Relaxed structures: Ge2Te3

In Ge2Te3, a fraction x of the Ge atoms was replaced by Si. Every composition used one cell of 10 atoms with 4 of these sites, and the atoms and the lattice relaxed.

Ge2Te3 (P-31m), relaxed in LDA (VASP):
{"group": "P-31m", "cell": {"a": 6.876, "c": 6.789}, "sites": [["Ge", "2c", "1/3", "2/3", 0], ["Ge", "2e", 0, 0, 0.1772], ["Te", "6k", 0, 0.3612, 0.2808]]}

Si2Te3 (P-31m), relaxed in r2SCAN+rVV10 (VASP):
{"group": "P-31m", "cell": {"a": 6.795, "c": 7.085}, "sites": [["Si", "2c", "1/3", "2/3", 0], ["Si", "2e", 0, 0, 0.1613], ["Te", "6k", 0, 0.3564, 0.2568]]}

Si2Te3 (P-31m), relaxed in rev-vdW-DF2 (Quantum ESPRESSO):
{"group": "P-31m", "cell": {"a": 6.822, "c": 7.002}, "sites": [["Si", "2c", "1/3", "2/3", 0], ["Si", "2e", 0, 0, 0.1644], ["Te", "6k", 0, 0.3584, 0.2635]]}

Si2Te3 (P-31m), relaxed in LDA (VASP):
{"group": "P-31m", "cell": {"a": 6.716, "c": 6.829}, "sites": [["Si", "2c", "1/3", "2/3", 0], ["Si", "2e", 0, 0, 0.1669], ["Te", "6k", 0, 0.3605, 0.2654]]}
